Relaxed structures: SiO2

The amount of Br in SiO2 was varied, by putting it in place of one O atom (site 1 of 3) in cells of 54, 36 and 18 atoms. In each cell the atoms and the lattice relaxed.

SiO2 (C2/c), relaxed in HSE06:
{"group": "C2/c", "cell": {"a": 14.001, "b": 5.01, "c": 8.885, "beta": 128.99}, "sites": [["O", "8f", 0.0728, 0.204, 0.205], ["O", "8f", 0.0968, 0.1696, 0.9343], ["O", "8f", 0.2173, 0.4664, 0.7038], ["Si", "4e", 0, 0.0169, 0.25], ["Si", "8f", 0.167, 0.2318, 0.1595]]}

SiO2 (C2/c), relaxed in r2SCAN+rVV10:
{"group": "C2/c", "cell": {"a": 13.66, "b": 4.787, "c": 8.581, "beta": 128.73}, "sites": [["O", "8f", 0.0599, 0.2357, 0.1772], ["O", "8f", 0.1095, 0.1585, 0.9297], ["O", "8f", 0.2101, 0.4157, 0.6793], ["Si", "4e", 0, 0.0383, 0.25], ["Si", "8f", 0.1664, 0.263, 0.1504]]}

SiO2 (C2/c), relaxed in HISS:
{"group": "C2/c", "cell": {"a": 13.985, "b": 4.993, "c": 8.878, "beta": 129.07}, "sites": [["O", "8f", 0.0751, 0.1995, 0.2097], ["O", "8f", 0.0946, 0.172, 0.9354], ["O", "8f", 0.2173, 0.4656, 0.7065], ["Si", "4e", 0, 0.0137, 0.25], ["Si", "8f", 0.167, 0.233, 0.1608]]}

Br substituting for O (site 1 of 3) in SiO2 (C2/c), 2.78% Br, spin-polarized, relaxed in HSE06:
54
Lattice="-5.696 0.0225 6.8611 7.168 -7.7265 -0.005 7.2182 7.7735 0.0895" pbc="T T T"
O 12.673 -1.314 0.444
O 5.516 -3.445 0.479
O 5.699 1.775 0.507
Si 1.774 1.229 1.121
Si 8.799 3.646 1.139
Si 8.531 -1.562 1.253
O 2.826 2.426 1.29
O 2.176 -2.7 1.482
O 9.607 -2.673 1.728
O 8.969 -0.094 1.73
O 11.494 0.64 1.742
O 7.295 3.535 1.686
Si 5.7 7.508 1.65
Si 5.636 -2.56 1.811
O 9.671 2.462 1.787
Si 5.931 2.701 1.811
O 7.079 -1.857 1.892
O 4.461 -1.445 1.856
O 2.229 -0.101 1.879
O 4.784 3.824 2.021
Br 7.212 -5.603 2.137
Si 3.188 3.715 2.212
Si 2.901 -1.509 2.28
Si 10.03 0.983 2.294
O -1.304 -0.955 3.014
O 5.4 -3.543 3.07
O 5.977 1.716 3.088
O 2.833 3.481 3.768
O 2.749 -1.709 3.872
O 9.98 0.964 3.912
Si -1.41 -1.003 4.619
Si 5.626 -3.596 4.667
Si 5.782 1.558 4.681
O 6.703 -2.466 5.043
O -0.861 -2.448 5.035
O 4.201 1.613 5.034
O -2.958 -0.886 5.085
O 6.358 0.135 5.144
Si 2.92 2.599 5.117
O -0.963 2.699 5.104
Si 2.797 -2.553 5.245
Si 10.082 0.049 5.235
O 1.531 -3.557 5.315
O -0.528 0.146 5.346
O 1.554 1.752 5.263
O 4.183 -3.379 5.357
O 8.784 -0.9 5.369
O 6.588 2.726 5.445
Si 7.216 -1.105 5.716
Si -0.029 -3.615 5.751
Si 0.023 1.604 5.765
O -4.222 0.984 6.435
O 3.107 3.577 6.389
O 2.724 -1.541 6.502

Br substituting for O (site 1 of 3) in SiO2 (C2/c), 2.78% Br, spin-polarized, relaxed in PBEsol:
54
Lattice="-5.6973 0.0152 6.8494 7.1557 -7.6478 -0.0087 7.2022 7.6913 0.067" pbc="T T T"
O 5.673 6.291 0.42
O 5.43 -3.332 0.467
O 5.709 1.777 0.507
Si 1.759 1.273 1.093
Si 8.787 3.649 1.114
O 2.826 2.479 1.193
Si 8.485 -1.487 1.272
O 2.146 -2.574 1.411
O 11.465 0.553 1.602
Si 5.768 7.464 1.576
O 9.629 -2.541 1.743
O 8.875 0.018 1.715
O 9.785 2.522 1.703
Si 5.587 -2.496 1.833
Si 5.929 2.681 1.835
O 7.334 3.469 1.79
O 4.443 -1.341 1.916
Br 7.169 -5.43 2.05
O 7.054 -1.827 1.957
O 2.201 0 1.968
O 4.803 3.844 2.016
Si 10.053 1.016 2.22
Si 3.195 3.727 2.183
Si 2.866 -1.437 2.304
O -1.191 -0.877 2.986
O 5.31 -3.527 3.062
O 5.902 1.67 3.102
O 2.813 3.433 3.727
O 10.067 1.03 3.847
O 2.673 -1.714 3.885
Si -1.386 -1.058 4.578
Si 5.585 -3.628 4.66
Si 5.723 1.467 4.699
O -0.886 -2.56 4.893
O 6.767 -2.594 5.041
O -2.954 -0.952 5.002
O 6.241 -0.009 5.101
Si 10.091 0.038 5.13
O 4.143 1.558 5.077
O -1.081 2.528 5.052
Si 2.86 2.556 5.087
O 8.761 -0.886 5.167
O 1.493 1.691 5.182
Si 2.761 -2.543 5.271
O 1.532 -3.605 5.36
O 4.177 -3.325 5.407
O -0.511 0.01 5.442
O 6.592 2.567 5.516
Si 7.234 -1.171 5.645
Si -0.049 -3.641 5.749
Si -0.015 1.523 5.758
O 2.98 3.568 6.349
O -4.203 0.928 6.401
O 2.641 -1.497 6.506

Br substituting for O (site 1 of 3) in SiO2 (C2/c), 2.78% Br, spin-polarized, relaxed in r2SCAN:
54
Lattice="-5.6688 0.0285 6.8077 7.1291 -7.5511 -0.0161 7.1412 7.5621 0.0609" pbc="T T T"
O 5.355 -3.233 0.447
O 5.63 6.147 0.396
O 5.656 1.743 0.503
Si 1.774 1.305 1.07
O 2.812 2.526 1.135
Si 8.753 3.619 1.088
Si 8.429 -1.433 1.273
O 2.125 -2.457 1.366
Si 5.703 7.316 1.541
O 11.375 0.485 1.566
O 8.782 0.084 1.684
O 9.786 2.537 1.688
Si 5.54 -2.445 1.831
O 9.608 -2.433 1.763
Si 5.903 2.638 1.828
O 7.319 3.389 1.772
O 4.421 -1.281 1.948
Br 7.146 -5.308 1.98
O 7.014 -1.809 1.958
O 2.216 0.086 2.008
O 4.798 3.813 2.012
Si 10.001 1.024 2.19
Si 3.196 3.728 2.163
Si 2.845 -1.365 2.307
O 5.247 -3.485 3.038
O -1.159 -0.856 2.956
O 5.861 1.643 3.097
O 2.804 3.37 3.683
O 10.026 1.008 3.809
O 2.622 -1.708 3.863
Si -1.374 -1.096 4.531
Si 5.531 -3.643 4.621
Si 5.663 1.38 4.675
O -0.898 -2.607 4.802
O -2.939 -0.97 4.93
O 6.758 -2.67 5.005
O 6.161 -0.11 5.029
O 4.088 1.49 5.039
O -1.15 2.405 5.007
Si 2.824 2.504 5.041
O 8.698 -0.894 5.098
Si 10.039 0.001 5.071
O 1.446 1.673 5.141
Si 2.732 -2.518 5.25
O 1.515 -3.582 5.36
O 4.15 -3.283 5.377
O -0.499 -0.068 5.437
O 6.536 2.436 5.538
Si 7.19 -1.23 5.578
Si -0.065 -3.629 5.724
Si -0.045 1.459 5.727
O 2.965 3.514 6.293
O -4.142 0.89 6.366
O 2.614 -1.474 6.475

Br substituting for O (site 1 of 3) in SiO2 (C2/c), 2.78% Br, spin-polarized, relaxed in r2SCAN+rVV10:
54
Lattice="-5.6331 0.0115 6.7493 7.07 -7.4014 -0.0091 7.078 7.408 0.0265" pbc="T T T"
O 5.694 5.976 0.349
O 5.248 -3.068 0.421
O 5.622 1.727 0.493
Si 1.771 1.329 1.037
O 2.816 2.545 1.042
Si 8.687 3.595 1.04
O 2.076 -2.296 1.284
Si 8.332 -1.335 1.277
O 11.294 0.42 1.512
Si 5.718 7.173 1.466
O 8.677 0.198 1.637
O 9.814 2.578 1.595
Si 5.457 -2.341 1.836
O 9.545 -2.293 1.769
Si 5.876 2.596 1.833
O 7.315 3.304 1.822
Br 7.068 -5.093 1.868
O 6.937 -1.72 1.996
O 4.36 -1.167 2.001
O 4.791 3.792 2.011
O 2.169 0.197 2.097
Si 9.959 1.064 2.124
Si 3.186 3.706 2.123
Si 2.778 -1.275 2.317
O -1.01 -0.812 2.916
O 5.144 -3.424 3.003
O 5.791 1.588 3.088
O 2.755 3.276 3.609
O 9.988 1.061 3.744
O 2.509 -1.725 3.834
Si -1.342 -1.162 4.449
Si 5.457 -3.646 4.574
O -0.897 -2.695 4.667
O -2.929 -1.043 4.745
Si 5.572 1.265 4.65
O 8.605 -0.884 4.913
Si 9.972 -0.029 4.939
O -1.242 2.223 4.926
O 6.759 -2.77 4.955
O 6.029 -0.251 4.953
O 3.999 1.392 5.008
O 1.368 1.568 5.027
Si 2.74 2.409 4.962
Si 2.675 -2.5 5.231
O 1.503 -3.611 5.375
O 4.121 -3.207 5.365
Si 7.148 -1.297 5.476
O -0.522 -0.2 5.475
O 6.46 2.263 5.572
Si -0.086 -3.631 5.699
Si -0.091 1.349 5.678
O 2.841 3.437 6.203
O -4.049 0.771 6.312
O 2.522 -1.431 6.428

Br substituting for O (site 1 of 3) in SiO2 (C2/c), 2.78% Br, spin-polarized, relaxed in HISS:
54
Lattice="-5.6727 0.0295 6.8361 7.1476 -7.7009 -0.0055 7.1916 7.7421 0.0995" pbc="T T T"
O 5.521 -3.434 0.484
O 12.604 -1.292 0.461
O 5.683 1.769 0.51
Si 1.77 1.234 1.12
Si 8.779 3.636 1.131
Si 8.512 -1.556 1.244
O 2.818 2.424 1.282
O 2.18 -2.686 1.464
O 9.58 -2.665 1.721
O 8.969 -0.097 1.705
O 7.279 3.519 1.665
Si 5.68 7.479 1.672
Si 5.632 -2.552 1.809
O 4.455 -1.45 1.849
O 11.474 0.652 1.798
O 9.639 2.454 1.784
Si 5.919 2.694 1.805
O 7.068 -1.848 1.885
O 2.236 -0.096 1.863
O 4.772 3.806 2.01
Br 7.215 -5.577 2.16
Si 3.184 3.706 2.2
Si 2.9 -1.5 2.264
Si 9.997 0.987 2.299
O -1.283 -0.953 3.014
O 5.4 -3.522 3.069
O 5.969 1.728 3.088
O 2.836 3.458 3.748
O 2.748 -1.712 3.847
O 9.907 0.953 3.908
Si -1.407 -0.999 4.611
Si 5.606 -3.595 4.659
Si 5.765 1.548 4.67
O -0.881 -2.44 5.042
O 4.189 1.604 5.008
O 6.668 -2.465 5.058
O -2.951 -0.85 5.054
O 6.343 0.13 5.126
Si 2.915 2.588 5.095
O -0.961 2.683 5.096
Si 2.784 -2.548 5.218
Si 10.036 0.054 5.231
O 1.511 -3.532 5.28
O 4.159 -3.377 5.326
O -0.523 0.142 5.334
O 1.547 1.758 5.251
O 8.749 -0.898 5.384
O 6.554 2.712 5.444
Si -0.035 -3.604 5.736
Si 7.184 -1.106 5.714
Si 0.025 1.594 5.751
O -4.218 0.988 6.42
O 3.113 3.556 6.364
O 2.719 -1.551 6.477

Br substituting for O (site 1 of 3) in SiO2 (C2/c), 4.17% Br, spin-polarized, relaxed in HSE06:
36
Lattice="7.2472 2.7031 0.1315 -1.5052 2.4584 -6.844 0.1444 10.4083 0.185" pbc="T T T"
O 4.277 9.387 -6.168
O 4.214 14.356 -6.038
Si 0.196 3.644 -5.735
Si -0.013 8.654 -5.669
O 1.33 4.761 -5.558
O 0.863 7.383 -5.19
Si 4.418 5.052 -5.064
O 0.678 10.005 -5.128
O 3.258 6.216 -4.968
O 3.008 11.331 -4.969
O 5.713 11.259 -4.972
O 0.764 12.63 -4.958
Si 4.337 10.405 -4.921
Si 1.678 6.091 -4.688
Si 1.465 11.26 -4.486
Br 5.924 7.304 -4.341
O 4.433 4.253 -3.65
O 4.255 9.565 -3.548
O 1.397 5.937 -3.099
O 1.393 11.184 -2.874
Si 4.344 4.212 -2.045
Si 4.341 9.445 -1.945
Si 1.436 5.17 -1.679
O 4.925 2.797 -1.571
O 2.791 4.293 -1.596
O 0.124 4.231 -1.54
O 4.915 8.003 -1.544
Si 1.458 10.399 -1.469
O 5.212 5.404 -1.385
O 5.328 10.582 -1.392
O 0.208 9.392 -1.345
O 2.846 9.583 -1.348
Si 5.827 6.817 -0.933
Si 5.895 11.959 -0.798
O 1.271 1.067 -0.438
O 1.445 6.224 -0.445

Br substituting for O (site 1 of 3) in SiO2 (C2/c), 4.17% Br, spin-polarized, relaxed in PBEsol:
36
Lattice="7.2537 2.7128 0.1363 -1.5057 2.4523 -6.8411 0.1545 10.4187 0.1957" pbc="T T T"
O 4.299 9.376 -6.142
O 4.26 14.38 -6.024
Si 0.157 3.631 -5.716
Si -0.022 8.648 -5.663
O 1.349 4.704 -5.533
O 0.817 7.333 -5.224
Si 4.445 5.103 -5.078
O 0.706 9.97 -5.086
O 3.257 6.258 -5.019
O 3.012 11.363 -4.991
O 0.709 12.6 -4.956
Si 4.337 10.42 -4.906
O 5.708 11.293 -4.943
Si 1.68 6.073 -4.702
Si 1.472 11.259 -4.476
Br 5.921 7.334 -4.289
O 4.426 4.294 -3.656
O 4.232 9.579 -3.525
O 1.421 5.958 -3.098
O 1.435 11.222 -2.855
Si 4.358 4.219 -2.044
Si 4.356 9.455 -1.914
Si 1.451 5.191 -1.67
O 4.921 2.774 -1.61
O 2.808 4.306 -1.558
O 0.144 4.231 -1.538
O 4.906 7.987 -1.536
O 5.263 5.382 -1.363
O 0.239 9.389 -1.362
Si 1.476 10.428 -1.446
O 5.39 10.564 -1.369
O 2.872 9.617 -1.276
Si 5.85 6.818 -0.918
Si 5.93 11.971 -0.795
O 1.227 1.106 -0.434
O 1.434 6.273 -0.449

Br substituting for O (site 1 of 3) in SiO2 (C2/c), 4.17% Br, spin-polarized, relaxed in r2SCAN:
36
Lattice="7.2205 2.6637 0.1562 -1.5178 2.4061 -6.7915 0.1198 10.3204 0.2374" pbc="T T T"
O 4.22 9.237 -6.049
O 4.186 14.158 -5.895
Si 0.177 3.655 -5.707
O 1.314 4.777 -5.599
Si -0.037 8.599 -5.612
O 0.906 7.378 -5.132
O 0.608 9.979 -5.089
Si 4.418 4.963 -4.995
O 3.281 6.154 -4.949
O 5.677 11.11 -4.862
O 2.982 11.237 -4.925
O 0.764 12.58 -4.851
Si 4.286 10.28 -4.822
Si 1.697 6.057 -4.671
Si 1.442 11.188 -4.424
Br 5.913 7.268 -4.242
O 4.382 4.181 -3.573
O 4.156 9.47 -3.434
O 1.415 5.856 -3.087
O 1.396 11.078 -2.814
Si 4.299 4.096 -1.97
Si 4.276 9.291 -1.837
Si 1.411 5.121 -1.648
O 4.821 2.638 -1.55
O 0.09 4.195 -1.507
O 2.752 4.227 -1.51
O 4.789 7.808 -1.49
Si 1.417 10.309 -1.399
O 5.225 5.232 -1.283
O 0.169 9.297 -1.312
O 5.337 10.351 -1.262
O 2.8 9.493 -1.207
Si 5.774 6.686 -0.863
Si 5.844 11.772 -0.71
O 1.209 1.09 -0.443
O 1.408 6.208 -0.441

Br substituting for O (site 1 of 3) in SiO2 (C2/c), 4.17% Br, spin-polarized, relaxed in r2SCAN+rVV10:
36
Lattice="7.1584 2.5783 0.1568 -1.5209 2.3674 -6.7403 0.0598 10.149 0.2464" pbc="T T T"
O 4.112 9.01 -5.985
O 4.084 13.885 -5.844
Si 0.18 3.69 -5.68
O 1.277 4.854 -5.667
Si -0.069 8.52 -5.561
O 0.469 9.961 -5.088
O 0.986 7.415 -5.037
Si 4.4 4.846 -4.948
O 3.302 6.071 -4.905
O 2.929 11.056 -4.911
Si 4.197 10.06 -4.766
O 5.608 10.852 -4.785
O 0.803 12.516 -4.747
Si 1.715 6.038 -4.646
Si 1.4 11.074 -4.388
Br 5.873 7.185 -4.186
O 4.305 4.044 -3.544
O 4.01 9.266 -3.374
O 1.407 5.761 -3.078
O 1.381 10.909 -2.784
Si 4.208 3.901 -1.948
Si 4.154 9.019 -1.788
Si 1.358 5.026 -1.64
O 0.021 4.125 -1.508
O 2.672 4.098 -1.486
O 4.589 7.496 -1.491
Si 1.343 10.133 -1.378
O 4.714 12.545 -1.351
O 0.08 9.139 -1.35
O 5.197 4.96 -1.22
O 5.296 9.981 -1.187
O 2.706 9.299 -1.126
Si 5.66 6.458 -0.843
Si 5.718 11.46 -0.709
O 1.162 1.082 -0.435
O 1.365 6.117 -0.438

Br substituting for O (site 1 of 3) in SiO2 (C2/c), 4.17% Br, spin-polarized, relaxed in HISS:
36
Lattice="7.2278 2.6963 0.1373 -1.5041 2.444 -6.8174 0.1492 10.3687 0.1909" pbc="T T T"
O 4.273 9.345 -6.137
O 4.196 14.297 -6.004
Si 0.195 3.642 -5.711
Si -0.013 8.631 -5.645
O 1.31 4.771 -5.549
O 0.878 7.38 -5.158
O 0.658 9.989 -5.114
Si 4.401 5.016 -5.04
O 3.253 6.177 -4.945
Si 4.328 10.354 -4.892
O 5.7 11.202 -4.948
O 2.999 11.267 -4.94
O 0.788 12.603 -4.923
Si 1.677 6.081 -4.672
Si 1.46 11.223 -4.464
Br 5.913 7.279 -4.309
O 4.422 4.236 -3.627
O 4.247 9.528 -3.52
O 1.398 5.905 -3.092
O 1.387 11.123 -2.86
Si 4.335 4.191 -2.029
Si 4.329 9.4 -1.925
Si 1.435 5.152 -1.672
O 4.911 2.783 -1.554
O 2.788 4.288 -1.589
O 0.128 4.219 -1.529
O 4.91 7.969 -1.522
Si 1.453 10.353 -1.453
O 5.204 5.379 -1.378
O 5.306 10.539 -1.375
O 0.204 9.356 -1.323
O 2.839 9.546 -1.337
Si 5.818 6.785 -0.921
Si 5.877 11.905 -0.781
O 1.264 1.052 -0.428
O 1.442 6.198 -0.441

Br substituting for O (site 1 of 3) in SiO2 (C2/c), 8.33% Br, spin-polarized, relaxed in HSE06:
18
Lattice="0.1505 -5.2706 -0.0364 -7.5533 2.8483 0.1217 -1.3379 -2.643 -6.879" pbc="T T T"
O -2.632 -3.118 -6.493
Si -7.223 -4.667 -5.573
O -4.538 -1.825 -5.344
Si -3.017 -2.29 -5.177
O -6.906 -0.923 -5.21
Br -1.849 -5.631 -5.127
O -6.349 -3.561 -4.751
Si -5.926 -2.011 -4.562
O -2.816 -3.114 -3.814
O -5.754 -1.688 -2.983
Si -2.865 -3.36 -2.209
O -1.987 -4.682 -1.879
O -4.424 -3.55 -1.752
Si -5.767 -2.612 -1.652
O -7.39 1.939 -1.599
O -2.208 -2.052 -1.512
Si -1.374 -0.703 -1.214
O -5.64 -1.741 -0.294

Br substituting for O (site 1 of 3) in SiO2 (C2/c), 8.33% Br, spin-polarized, relaxed in PBEsol:
18
Lattice="0.1569 -5.2586 -0.0399 -7.5465 2.8514 0.1115 -1.3434 -2.6403 -6.8563" pbc="T T T"
O -2.565 -3.111 -6.448
Si -7.229 -4.648 -5.566
O -4.479 -1.745 -5.356
O -6.897 -0.941 -5.282
Br -1.753 -5.593 -5.054
Si -2.964 -2.254 -5.14
O -6.252 -3.571 -4.795
Si -5.886 -1.997 -4.599
O -2.824 -3.106 -3.777
O -5.753 -1.662 -3.009
Si -2.902 -3.363 -2.168
O -2.028 -4.695 -1.85
O -4.47 -3.564 -1.734
Si -5.804 -2.599 -1.678
O -7.424 1.907 -1.661
O -2.252 -2.07 -1.426
Si -1.391 -0.718 -1.192
O -5.723 -1.697 -0.327

Br substituting for O (site 1 of 3) in SiO2 (C2/c), 8.33% Br, spin-polarized, relaxed in r2SCAN:
18
Lattice="0.1813 -5.244 -0.0563 -7.575 2.8779 0.1287 -1.326 -2.6479 -6.8254" pbc="T T T"
O -2.559 -3.103 -6.416
Si -7.177 -4.632 -5.549
O -4.473 -1.743 -5.352
O -6.867 -0.928 -5.265
Si -2.973 -2.257 -5.118
Br -1.725 -5.597 -5.018
O -6.233 -3.548 -4.771
Si -5.867 -1.981 -4.587
O -2.853 -3.095 -3.756
O -5.73 -1.649 -3.005
Si -2.907 -3.352 -2.152
O -2.029 -4.675 -1.838
O -4.472 -3.533 -1.713
Si -5.8 -2.567 -1.67
O -7.458 1.964 -1.629
O -2.246 -2.059 -1.429
Si -1.399 -0.707 -1.183
O -5.71 -1.663 -0.33

Br substituting for O (site 1 of 3) in SiO2 (C2/c), 8.33% Br, spin-polarized, relaxed in r2SCAN+rVV10:
18
Lattice="0.2001 -5.2009 -0.0669 -7.5715 2.8818 0.1337 -1.3138 -2.6354 -6.7711" pbc="T T T"
O -2.503 -3.071 -6.341
Si -7.122 -4.579 -5.522
O -4.403 -1.65 -5.326
O -6.819 -0.924 -5.311
Si -2.926 -2.212 -5.056
Br -1.613 -5.54 -4.924
O -6.116 -3.52 -4.787
Si -5.807 -1.94 -4.597
O -2.863 -3.061 -3.699
O -5.723 -1.607 -3.013
Si -2.936 -3.342 -2.102
O -2.074 -4.676 -1.806
O -4.508 -3.509 -1.69
Si -5.821 -2.524 -1.679
O -7.495 1.959 -1.642
O -2.265 -2.08 -1.339
Si -1.417 -0.721 -1.149
O -5.755 -1.594 -0.356

Br substituting for O (site 1 of 3) in SiO2 (C2/c), 8.33% Br, spin-polarized, relaxed in HISS:
18
Lattice="0.1545 -5.2531 -0.0366 -7.536 2.8451 0.1176 -1.3358 -2.6337 -6.8551" pbc="T T T"
O -2.619 -3.091 -6.476
Si -7.204 -4.651 -5.557
O -4.526 -1.837 -5.323
Si -3.006 -2.277 -5.161
O -6.876 -0.907 -5.19
Br -1.858 -5.599 -5.107
O -6.354 -3.537 -4.742
Si -5.911 -2.001 -4.55
O -2.803 -3.088 -3.798
O -5.735 -1.688 -2.978
Si -2.852 -3.349 -2.202
O -1.983 -4.669 -1.874
O -4.407 -3.527 -1.751
Si -5.75 -2.602 -1.651
O -7.374 1.944 -1.599
O -2.196 -2.049 -1.504
Si -1.369 -0.701 -1.211
O -5.632 -1.744 -0.294
